Magnetic moments of Cu3Co5O8 (C2/m)

The starting structure is that of Li3MgNi4O8 (R-3m), with Ni replaced by Co, Mg replaced by Co, and Li replaced by Cu.

VASP relaxed the atoms and the lattice in PBE+U, with PBE PAW potentials (O, Co, Cu), a 520 eV cutoff, Gaussian smearing of 0.05 eV, U = 3.32 eV on Co d and 5×5×5 k-points along the computed cell's own vectors. r2SCAN was run once at that geometry, with no U, from the same starting spins. The spins are collinear and spin–orbit coupling is left out, so no moment has an orbital part. An atom's moment is the part within a sphere round it, so the atoms' moments needn't add up to the cell's. In a test, such moments on V to Ni lay typically 0.2 to 0.4 μB from measured ordered moments. In a test, a search of spin orders like the one below ended with antiparallel spins for three in four known antiferromagnets, and with parallel ones for seven in eight ferromagnets.

Computing times, on virtual CPUs of a shared Intel Xeon server
Method | k-points | Work | Runs | Total CPU time
PBE+U (VASP) | 5×5×5 | 1 cell of 16 atoms, relaxed | 45 | 38 h
r2SCAN (VASP) | 5×5×5 | 1 cell of 16 atoms, fixed geometry | 1 | 65 min
A total includes any relaxation, mostly from another method's geometry, and further runs for band edges, spin states, other properties or references, whose cells and meshes can differ.

A machine-learned potential finds that the relaxed structure, once disturbed, distorts and gains about 42 meV per atom or more. The PBE+U formation energy is against the pure elements, each relaxed by the same method but with no U on Co. It includes the fitted corrections of Wang et al. (2021) that the Materials Project uses: −0.687 eV for each O and −1.638 eV for each Co. In a test on known compounds, such values lay typically 0.05 eV per atom from measured enthalpies, and over 0.18 in one case of ten. It doesn't show whether the crystal is stable against other compounds.

Property | Method and value
Net spin moment of the 16-atom cell | PBE+U gives 2.00 μB, r2SCAN gives 2.00 μB
Formation energy | PBE+U gives −1.093 eV/atom
Volume | PBE+U gives 10.13 Å³ per atom

In PBE+U the state given has antiparallel spins that don't cancel, and a gap at the computed k-points. Its spins started with sizes of 4 μB on Co and 1 μB on Cu. The crystal was first relaxed from a start with parallel spins, and two other patterns of signs were then tried at that geometry. The lower lay 215 meV per atom of Co or Cu below the first state, so it was relaxed in its turn and is the one given. The first had antiparallel spins that don't cancel, with a net moment of 12.18 μB for this cell. An order that wasn't tried may lie lower. The same was done from low starting moments on Co, which ended 215 meV per atom higher, with up to 2.0 μB on Co. The relaxation kept the symmetry of the atoms and their starting spins. Any distortions of under 0.02 Å were then averaged out. The crystal started in the space group R-3m and ended in C2/m. That change may belong to this one state at 0 K, and need not be seen in a sample.

The crystal is monoclinic, C2/m (No. 12), with a = 11.119 Å, b = 5.806 Å, c = 5.769 Å, β = 119.5°. These and the sites are of the conventional cell, and the computed one has 16 atoms.

Element | Site | Position | Spin moment in PBE+U (μB) | Spin moment in r2SCAN (μB)
O | 4i | 0.2320, 0, 0.2468 | −0.07 | −0.04
O | 8j | 0.4627, 0.2545, 0.2270 | 0.06 | 0.06
O | 4i | 0.7109, 0, 0.2326 | −0.12 | −0.12
Co | 2d | 0, 1/2, 1/2 | −2.65 | −2.58
Co | 2b | 0, 1/2, 0 | −2.62 | −2.59
Co | 2a | 0, 0, 0 | 2.67 | 2.62
Co | 4e | 1/4, 1/4, 0 | 2.61 | 2.56
Cu | 2c | 0, 0, 1/2 | 0.47 | 0.50
Cu | 4f | 1/4, 1/4, 1/2 | −0.47 | −0.51